Orthorhombic CdSnPSb from first principles

CdSnPSb was modelled from CdSnAsSb (I212121) by replacing As by P.

Method
VASP relaxed the cell in r2SCAN, with PBE PAW potentials (P, Cd, Sn_d, Sb), a 450 eV cutoff, Gaussian smearing of 0.02 eV. That geometry also served for the hybrid HSE06 (VASP).

Computing times, on virtual CPUs of a shared Intel Xeon server
Method | k-points | One run
r2SCAN (VASP) | 5×5×5 | 6.9 min on 1 CPU
mBJ (VASP) | 5×5×5 | 5.8 min on 1 CPU
HLE17 (VASP) | 5×5×5 | 6.7 min on 1 CPU
TPSSh (VASP) | 3×3×3 | 2.1 min on 16 CPUs
HSE06 (VASP) | 3×3×3 | 3.8 min on 16 CPUs
One run is the wall time to compute the 8-atom cell from scratch, at fixed geometry with those k-points, plus any analysis of its bands, orbitals and charges, which differs between methods.

Spin-orbit coupling is left out of the properties listed below, though the crystal holds Sb. The formation energy's elemental references include orthorhombic P. The thermal expansion is from quasi-harmonic theory to first order, for the perfect crystal. Against 74 measured crystals, r2SCAN's mean coefficient was typically 10% off, and one time in ten 30% or more. PBEsol's was no worse, at 9% and 21%. The phonons were computed in supercells, with k-meshes of their own. The learned potential's expansion is only a rough guide: typically 10% off PBEsol's, and at times a third or more.

Structure
data_CdSnPSb
_symmetry_space_group_name_H-M 'I212121'
_symmetry_Int_Tables_number 24
_cell_length_a 6.164
_cell_length_b 6.291
_cell_length_c 12.353
_cell_angle_alpha 90
_cell_angle_beta 90
_cell_angle_gamma 90
loop_
_atom_site_label
_atom_site_fract_x
_atom_site_fract_y
_atom_site_fract_z
P1 0.25 0.0163 0
Cd1 0 0.25 0.6044
Sn1 0 0.25 0.1168
Sb1 0.7371 0 0.25

Properties
Method | Band gap (eV) | Formation energy (eV/atom) | Volume per atom (Å³) | Mean linear thermal expansion coefficient at 300 K (10⁻⁶/K)
r2SCAN | 0.04 | −0.081 | 29.94 | 5.37
HSE06 | 0.33 | n/a | n/a | n/a

The r2SCAN gap is so narrow that the bands may be crossed or inverted. The machine-learned potential PET-OMAD-S disagrees on the mean linear thermal expansion coefficient at 300 K, giving 1.42 × 10⁻⁶/K.

Stability
At 0 K, r2SCAN finds no imaginary vibration at the zone centre.